Relaxed structures: Ga6AlP2As5

In Ga6AlP2As5, one Ga atom in 12 (site 6 of 6) was replaced by Si, Zn or Ge. All runs used one cell of 28 atoms, in which the atoms and the lattice relaxed.

Ga6AlP2As5 (Cm), relaxed in r2SCAN:
{"group": "Cm", "cell": {"a": 17.266, "b": 3.967, "c": 9.707, "beta": 111.95}, "sites": [["Al", "2a", 0.2858, 0, 0.8482], ["As", "2a", 0.0713, 0.5, 0.4648], ["As", "2a", 0.1458, 0, 0.1801], ["As", "2a", 0.2153, 0.5, 0.8904], ["As", "2a", 0.4276, 0, 0.038], ["As", "2a", 0.497, 0.5, 0.7492], ["Ga", "2a", 0.0009, 0, 0.0038], ["Ga", "2a", 0.0702, 0.5, 0.7154], ["Ga", "2a", 0.1452, 0, 0.4316], ["Ga", "2a", 0.2192, 0.5, 0.1459], ["Ga", "2a", 0.353, 0.5, 0.5658], ["Ga", "2a", 0.4257, 0, 0.2895], ["P", "2a", 0.2855, 0, 0.603], ["P", "2a", 0.3576, 0.5, 0.3241]]}

Ga6AlP2As5 (Cm), relaxed in PBEsol:
{"group": "Cm", "cell": {"a": 17.232, "b": 3.962, "c": 9.691, "beta": 111.93}, "sites": [["Al", "2a", 0.2141, 0.5, 0.1524], ["As", "2a", 0.0033, 0, 0.2508], ["As", "2a", 0.0723, 0.5, 0.9616], ["As", "2a", 0.2848, 0, 0.1096], ["As", "2a", 0.354, 0.5, 0.8199], ["As", "2a", 0.4287, 0, 0.5351], ["Ga", "2a", 0.0744, 0.5, 0.7102], ["Ga", "2a", 0.1472, 0, 0.4345], ["Ga", "2a", 0.2805, 0, 0.8538], ["Ga", "2a", 0.3547, 0.5, 0.5684], ["Ga", "2a", 0.4299, 0, 0.2845], ["Ga", "2a", 0.499, 0.5, 0.996], ["P", "2a", 0.1422, 0, 0.6757], ["P", "2a", 0.2145, 0.5, 0.3976]]}

Ga6AlP2As5 (Cm), relaxed in r2SCAN+D3(BJ):
{"group": "Cm", "cell": {"a": 17.184, "b": 3.949, "c": 9.661, "beta": 111.95}, "sites": [["Al", "2a", 0.2858, 0, 0.8482], ["As", "2a", 0.0713, 0.5, 0.4648], ["As", "2a", 0.1458, 0, 0.18], ["As", "2a", 0.2153, 0.5, 0.8904], ["As", "2a", 0.4276, 0, 0.0381], ["As", "2a", 0.4969, 0.5, 0.7492], ["Ga", "2a", 0.0009, 0, 0.0039], ["Ga", "2a", 0.0702, 0.5, 0.7155], ["Ga", "2a", 0.1452, 0, 0.4315], ["Ga", "2a", 0.2193, 0.5, 0.1459], ["Ga", "2a", 0.3529, 0.5, 0.5657], ["Ga", "2a", 0.4257, 0, 0.2896], ["P", "2a", 0.2855, 0, 0.6029], ["P", "2a", 0.3576, 0.5, 0.3242]]}

Ga6AlP2As5 (Cm), relaxed in HSE06:
{"group": "Cm", "cell": {"a": 17.319, "b": 3.974, "c": 9.732, "beta": 111.97}, "sites": [["Al", "2a", 0.2859, 0, 0.848], ["As", "2a", 0.0712, 0.5, 0.4647], ["As", "2a", 0.1457, 0, 0.1801], ["As", "2a", 0.2155, 0.5, 0.8904], ["As", "2a", 0.4274, 0, 0.0378], ["As", "2a", 0.497, 0.5, 0.7493], ["Ga", "2a", 0.0008, 0, 0.0037], ["Ga", "2a", 0.0704, 0.5, 0.7154], ["Ga", "2a", 0.1453, 0, 0.4317], ["Ga", "2a", 0.2192, 0.5, 0.1458], ["Ga", "2a", 0.353, 0.5, 0.5661], ["Ga", "2a", 0.4255, 0, 0.2894], ["P", "2a", 0.2855, 0, 0.6033], ["P", "2a", 0.3575, 0.5, 0.3243]]}

Si substituting for Ga (site 6 of 6) in Ga6AlP2As5 (Cm), 1 in 12, relaxed in r2SCAN:
28
Lattice="-0.0073 -8.0463 0.0006 8.5554 -2.0035 0.018 -3.5809 4.0189 8.9582" pbc="T T T"
Ga 0.004 -0.016 0.038
Ga 8.53 -6.013 0.052
As 7.187 -8.052 0.34
As 7.163 -4.001 0.339
Ga 3.215 -6.029 1.317
Ga 3.173 -2.013 1.328
As 1.828 -4.036 1.633
As 1.843 0.019 1.636
Ga 6.217 -8.044 2.61
Ga 6.237 -4.018 2.607
P 4.966 -6.028 2.904
P 4.959 -2.009 2.885
Ga 0.95 -4.014 3.923
Ga 0.935 -0.01 3.909
As -0.466 -6.033 4.228
As -0.434 -2.013 4.162
Ga 4.016 -6.049 5.071
Ga 4.015 -1.994 5.062
P 2.781 -4.023 5.428
P 2.752 0.004 5.413
Ga -1.348 -2.012 6.412
Si -1.405 2.007 6.415
As -2.684 -4.045 6.701
As 5.871 -1.984 6.715
Al 1.837 -4.02 7.597
Al 1.828 -0.003 7.588
As 0.441 2.015 7.939
As 0.509 -2.013 7.985

Si substituting for Ga (site 6 of 6) in Ga6AlP2As5 (Cm), 1 in 12, relaxed in PBEsol:
28
Lattice="-0.0103 -8.0323 0.0013 8.54 -1.9968 0.0158 -3.5757 4.0099 8.9472" pbc="T T T"
Ga 0.005 -0.018 0.042
Ga 8.509 -5.998 0.052
As 7.171 -8.036 0.34
As 7.145 -3.989 0.34
Ga 3.21 -6.017 1.318
Ga 3.167 -2.01 1.328
As 1.822 -4.029 1.632
As 1.843 0.021 1.637
Ga 6.201 -8.028 2.606
Ga 6.221 -4.01 2.605
P 4.958 -6.016 2.9
P 4.952 -2.004 2.879
Ga 0.948 -4.008 3.921
Ga 0.931 -0.009 3.906
As -0.468 -6.02 4.221
As -0.434 -2.011 4.157
Ga 4.004 -1.989 5.048
Ga 4.005 -6.039 5.059
P 2.781 -4.015 5.416
P 2.75 0.005 5.4
Ga -1.345 -2.01 6.404
Si -1.406 2.003 6.405
As 5.851 -6.034 6.71
As 5.85 -1.98 6.705
Al 1.832 -4.016 7.581
Al 1.822 -0.001 7.571
As 0.435 2.012 7.931
As 0.505 -2.011 7.978

Si substituting for Ga (site 6 of 6) in Ga6AlP2As5 (Cm), 1 in 12, relaxed in r2SCAN+D3(BJ):
28
Lattice="-0.0053 -8.0161 -0.0001 8.5041 -1.9981 0.0229 -3.5547 4.0055 8.9081" pbc="T T T"
Ga 0.004 -0.015 0.037
Ga 8.479 -5.992 0.056
As 7.146 -8.025 0.341
As 7.12 -3.987 0.341
Ga 3.199 -6.006 1.312
Ga 3.155 -2.006 1.324
As 1.819 -4.022 1.624
As 1.834 0.019 1.628
Ga 6.183 -8.015 2.601
Ga 6.201 -4.004 2.599
P 4.942 -6.007 2.89
P 4.934 -2.002 2.872
Ga 0.948 -4 3.903
Ga 0.93 -0.008 3.889
As -0.426 -2.006 4.139
As -0.458 -6.009 4.203
Ga 3.994 -6.027 5.045
Ga 3.993 -1.986 5.038
P 2.771 -4.009 5.399
P 2.741 0.004 5.385
Ga -1.338 -2.004 6.377
Si -1.396 2.001 6.381
As 5.84 -6.027 6.683
As 5.838 -1.978 6.681
Al 1.82 -0.001 7.549
Al 1.831 -4.006 7.557
As 0.512 -2.006 7.942
As 0.442 2.008 7.898

Si substituting for Ga (site 6 of 6) in Ga6AlP2As5 (Cm), 1 in 12, relaxed in HSE06:
28
Lattice="-0.0056 -8.0207 0.0088 8.6009 -1.999 0.0115 -3.6095 3.9978 8.9857" pbc="T T T"
Ga 8.579 -5.998 0.048
Ga 0.005 -0.015 0.036
As 7.219 -8.029 0.342
As 7.197 -3.991 0.337
Ga 3.236 -6.011 1.323
Ga 3.191 -2.009 1.325
As 1.833 -4.026 1.641
As 1.848 0.018 1.641
Ga 6.249 -8.023 2.62
Ga 6.268 -4.008 2.611
P 4.986 -6.012 2.919
P 4.976 -2.007 2.893
Ga 0.954 -4.007 3.935
Ga 0.939 -0.011 3.92
As -0.443 -2.01 4.176
As -0.476 -6.017 4.251
Ga 4.036 -6.033 5.094
Ga 4.034 -1.996 5.076
P 2.783 -4.016 5.449
P 2.758 -0.002 5.431
Ga -1.35 -2.012 6.433
Si -1.409 1.993 6.434
As -2.704 -4.04 6.73
As 5.894 -1.986 6.734
Al 1.842 -4.018 7.62
Al 1.835 -0.009 7.607
As 0.505 -2.014 8.014
As 0.435 2 7.959

Zn substituting for Ga (site 6 of 6) in Ga6AlP2As5 (Cm), 1 in 12, relaxed in r2SCAN:
28
Lattice="0.0001 -7.866 0.0012 8.6856 -1.9666 0.0051 -3.6521 3.9317 9.0068" pbc="T T T"
Ga 0.012 -7.858 0.022
Ga 0.024 -3.942 0.025
As 7.282 -7.861 0.352
As 7.296 -3.94 0.354
Ga 3.281 -5.901 1.319
Ga 3.31 -1.965 1.305
As 1.883 -3.924 1.616
As 1.876 -0.009 1.613
Ga 6.352 -7.868 2.627
Ga 6.333 -3.932 2.619
P 5.022 -5.903 2.928
P 5.024 -1.965 2.937
Ga 0.938 -3.951 3.873
Ga 0.947 0.018 3.878
As -0.475 -5.901 4.198
As -0.467 -1.966 4.186
Ga 4.059 -5.891 5.111
Ga 4.059 -1.976 5.115
P 2.728 -3.934 5.426
P 2.744 0 5.432
Ga -1.391 -1.967 6.446
Zn -1.354 1.965 6.448
As 5.88 -5.918 6.748
As 5.88 -1.951 6.75
Al 1.869 -3.951 7.649
Al 1.876 0.015 7.653
As 0.482 -1.966 8.022
As 0.479 1.964 8.02

Zn substituting for Ga (site 6 of 6) in Ga6AlP2As5 (Cm), 1 in 12, relaxed in PBEsol:
28
Lattice="0.0005 -7.8661 0.0023 8.6628 -1.9671 0.0062 -3.6417 3.9307 8.9728" pbc="T T T"
Ga 0.01 -7.858 0.02
Ga 0.023 -3.943 0.023
As 7.266 -7.862 0.358
As 7.281 -3.941 0.356
Ga 3.278 -5.902 1.317
Ga 3.305 -1.965 1.301
As 1.883 -3.924 1.61
As 1.875 -0.009 1.606
Ga 6.332 -7.869 2.626
Ga 6.316 -3.934 2.614
P 5.014 -5.904 2.922
P 5.016 -1.966 2.929
Ga 0.932 -3.951 3.861
Ga 0.941 0.017 3.866
As -0.471 -5.902 4.193
As -0.463 -1.966 4.176
Ga 4.048 -5.891 5.096
Ga 4.048 -1.978 5.099
P 2.726 -3.934 5.4
P 2.744 -0.002 5.404
Ga -1.408 -1.968 6.429
Zn -1.366 1.965 6.429
As 5.873 -5.929 6.719
As 5.874 -1.942 6.72
Al 1.866 -3.951 7.618
Al 1.874 0.014 7.62
As 0.478 -1.967 7.988
As 0.472 1.962 7.98

Zn substituting for Ga (site 6 of 6) in Ga6AlP2As5 (Cm), 1 in 12, relaxed in r2SCAN+D3(BJ):
28
Lattice="0.0001 -7.8234 0.0008 8.6452 -1.956 0.0054 -3.6347 3.9108 8.9646" pbc="T T T"
Ga 0.013 -7.816 0.022
Ga 0.025 -3.92 0.025
As 7.247 -7.818 0.351
As 7.261 -3.919 0.353
Ga 3.268 -5.869 1.313
Ga 3.297 -1.954 1.299
As 1.874 -3.903 1.609
As 1.868 -0.009 1.606
Ga 6.322 -7.825 2.615
Ga 6.304 -3.911 2.607
P 4.999 -5.871 2.915
P 5.001 -1.954 2.924
Ga 0.934 -3.93 3.854
Ga 0.943 0.018 3.859
As -0.474 -5.869 4.179
As -0.465 -1.955 4.167
Ga 4.04 -5.859 5.086
Ga 4.039 -1.965 5.091
P 2.715 -3.913 5.4
P 2.732 0 5.406
Ga -1.384 -1.956 6.416
Zn -1.349 1.955 6.418
As 5.851 -5.886 6.717
As 5.852 -1.939 6.718
Al 1.862 -3.929 7.612
Al 1.869 0.016 7.617
As 0.48 -1.955 7.984
As 0.475 1.953 7.982

Zn substituting for Ga (site 6 of 6) in Ga6AlP2As5 (Cm), 1 in 12, relaxed in HSE06:
28
Lattice="0.0046 -7.919 0.0013 8.6829 -1.9848 0.0029 -3.6551 3.9602 9.0229" pbc="T T T"
Ga 0.01 -7.909 0.016
Ga 0.021 -3.968 0.019
As 7.281 -7.918 0.35
As 7.296 -3.972 0.35
Ga 3.282 -5.943 1.318
Ga 3.309 -1.98 1.304
As 1.885 -3.953 1.618
As 1.875 -0.012 1.614
Ga 6.35 -7.923 2.628
Ga 6.332 -3.962 2.619
P 5.023 -5.945 2.935
P 5.024 -1.982 2.944
Ga 0.935 -3.975 3.882
Ga 0.943 0.015 3.886
As -0.464 -5.942 4.201
As -0.465 -1.979 4.198
Ga 4.06 -5.931 5.124
Ga 4.059 -1.991 5.127
P 2.73 -3.962 5.438
P 2.746 -0.003 5.443
Ga -1.413 -1.979 6.464
Zn -1.366 1.983 6.464
As 5.885 -5.96 6.757
As 5.886 -1.969 6.759
Al 1.867 -3.974 7.658
Al 1.874 0.011 7.661
As 0.482 -1.981 8.032
As 0.491 1.974 8.036

Ge substituting for Ga (site 6 of 6) in Ga6AlP2As5 (Cm), 1 in 12, relaxed in r2SCAN:
28
Lattice="-0.0087 -7.9811 0.0015 8.6511 -1.9858 0.0115 -3.6275 3.9848 9.0269" pbc="T T T"
Ga -0.003 0.007 0.045
Ga -0.007 -4.001 0.052
As 7.264 -3.98 0.344
As 7.245 -7.974 0.36
Ga 3.26 -5.981 1.326
Ga 3.251 -1.995 1.333
As 1.865 -3.993 1.631
As 1.87 0.009 1.628
Ga 6.284 -7.98 2.625
Ga 6.309 -3.982 2.614
P 5.006 -5.975 2.934
P 5.003 -1.995 2.932
Ga 0.94 -3.983 3.904
Ga 0.958 -0.007 3.905
As -0.46 -5.988 4.186
As -0.457 -1.99 4.184
Ga 4.041 -5.974 5.105
Ga 4.043 -2.006 5.105
P 2.736 -3.99 5.447
P 2.765 0.002 5.449
Ga -1.347 -1.996 6.45
Ge -1.41 1.988 6.478
As 5.86 -5.912 6.778
As 5.857 -2.057 6.781
Al 1.872 -3.981 7.659
Al 1.88 -0.008 7.655
As 0.502 -1.993 8.047
As 0.53 1.996 8.06

Ge substituting for Ga (site 6 of 6) in Ga6AlP2As5 (Cm), 1 in 12, relaxed in PBEsol:
28
Lattice="-0.0092 -7.9708 0.0012 8.6313 -1.9827 0.0099 -3.6206 3.9798 9.0154" pbc="T T T"
Ga -0.002 0.005 0.049
Ga -0.011 -3.994 0.054
As 7.243 -3.972 0.344
As 7.228 -7.965 0.36
Ga 3.255 -5.973 1.327
Ga 3.242 -1.993 1.333
As 1.859 -3.989 1.63
As 1.867 0.011 1.628
Ga 6.265 -7.97 2.622
Ga 6.29 -3.976 2.611
P 4.997 -5.967 2.931
P 4.992 -1.992 2.926
Ga 0.938 -3.978 3.902
Ga 0.956 -0.008 3.902
As -0.459 -5.981 4.182
As -0.457 -1.987 4.178
Ga 4.031 -5.968 5.094
Ga 4.033 -2 5.092
P 2.737 -3.984 5.435
P 2.762 0.003 5.435
Ga -1.342 -1.993 6.442
Ge -1.412 1.985 6.467
As 5.844 -5.906 6.769
As 5.841 -2.05 6.771
Al 1.869 -3.977 7.64
Al 1.874 -0.008 7.636
As 0.5 -1.99 8.04
As 0.519 1.994 8.047

Ge substituting for Ga (site 6 of 6) in Ga6AlP2As5 (Cm), 1 in 12, relaxed in r2SCAN+D3(BJ):
28
Lattice="-0.009 -7.9443 0.0016 8.6063 -1.9763 0.0124 -3.6077 3.9662 8.9835" pbc="T T T"
Ga -0.002 0.007 0.046
Ga -0.007 -3.983 0.052
As 7.226 -3.961 0.343
As 7.207 -7.937 0.361
Ga 3.245 -5.953 1.319
Ga 3.235 -1.986 1.327
As 1.855 -3.975 1.623
As 1.861 0.01 1.621
Ga 6.251 -7.943 2.615
Ga 6.276 -3.963 2.602
P 4.982 -5.947 2.921
P 4.978 -1.986 2.919
Ga 0.934 -3.966 3.885
Ga 0.954 -0.006 3.887
As -0.458 -5.961 4.168
As -0.453 -1.98 4.163
Ga 4.02 -5.946 5.081
Ga 4.022 -1.997 5.081
P 2.723 -3.972 5.42
P 2.753 0.003 5.422
Ga -1.338 -1.987 6.419
Ge -1.407 1.979 6.449
As 5.829 -5.882 6.747
As 5.825 -2.049 6.749
Al 1.864 -3.964 7.622
Al 1.871 -0.008 7.618
As 0.502 -1.984 8.009
As 0.526 1.986 8.021

Ge substituting for Ga (site 6 of 6) in Ga6AlP2As5 (Cm), 1 in 12, relaxed in HSE06:
28
Lattice="-0.0001 -7.9806 0.0064 8.6899 -1.9951 0.012 -3.6479 3.983 9.0321" pbc="T T T"
Ga -0.004 0.008 0.044
Ga 0.004 -4.002 0.054
As 7.303 -3.993 0.346
As 7.285 -7.981 0.364
Ga 3.282 -5.985 1.33
Ga 3.273 -1.997 1.333
As 1.882 -3.995 1.634
As 1.878 0.004 1.627
Ga 6.317 -7.988 2.633
Ga 6.336 -3.989 2.617
P 5.031 -5.983 2.942
P 5.024 -2.003 2.94
Ga 0.942 -3.985 3.906
Ga 0.96 -0.009 3.908
As -0.458 -5.991 4.189
As -0.461 -1.992 4.186
Ga 4.057 -5.976 5.116
Ga 4.058 -2.014 5.114
P 2.741 -3.995 5.453
P 2.773 -0.004 5.454
Ga -1.353 -1.997 6.458
Ge -1.411 1.988 6.486
As 5.883 -5.925 6.783
As 5.881 -2.065 6.784
Al 1.889 -3.988 7.668
Al 1.894 -0.016 7.664
As 0.508 -2 8.053
As 0.543 1.987 8.068
